Relaxed structures: HfSeTe

In HfSeTe, one Hf atom in 8 (next to 6 Se) was replaced by Ta or W. All runs used one cell of 24 atoms, in which the atoms and the lattice relaxed.

Ta substituting for Hf (next to 6 Se) in HfSeTe (P-6m2), 1 in 8, relaxed in rev-vdW-DF2 (VASP):
{"group": "P-6m2", "cell": {"a": 7.428, "c": 13.487}, "sites": [["Hf", "1f", "2/3", "1/3", 0.5], ["Hf", "3j", 0.5009, 0.0019, 0], ["Hf", "3k", 0.1666, 0.3333, 0.5], ["Se", "2i", "2/3", "1/3", 0.124], ["Se", "6n", 0.1614, 0.3228, 0.1217], ["Ta", "1a", 0, 0, 0], ["Te", "2g", 0, 0, 0.3586], ["Te", "6n", 0.0002, 0.5001, 0.3584]]}

W substituting for Hf (next to 6 Se) in HfSeTe (P-6m2), 1 in 8, relaxed in rev-vdW-DF2 (VASP):
{"group": "P-6m2", "cell": {"a": 7.389, "c": 13.439}, "sites": [["Hf", "1f", "2/3", "1/3", 0.5], ["Hf", "3j", 0.5006, 0.0012, 0], ["Hf", "3k", 0.1668, 0.3335, 0.5], ["Se", "2i", "2/3", "1/3", 0.1245], ["Se", "6n", 0.1582, 0.3164, 0.1211], ["Te", "2g", 0, 0, 0.3575], ["Te", "6n", 0.0003, 0.5002, 0.357], ["W", "1a", 0, 0, 0]]}
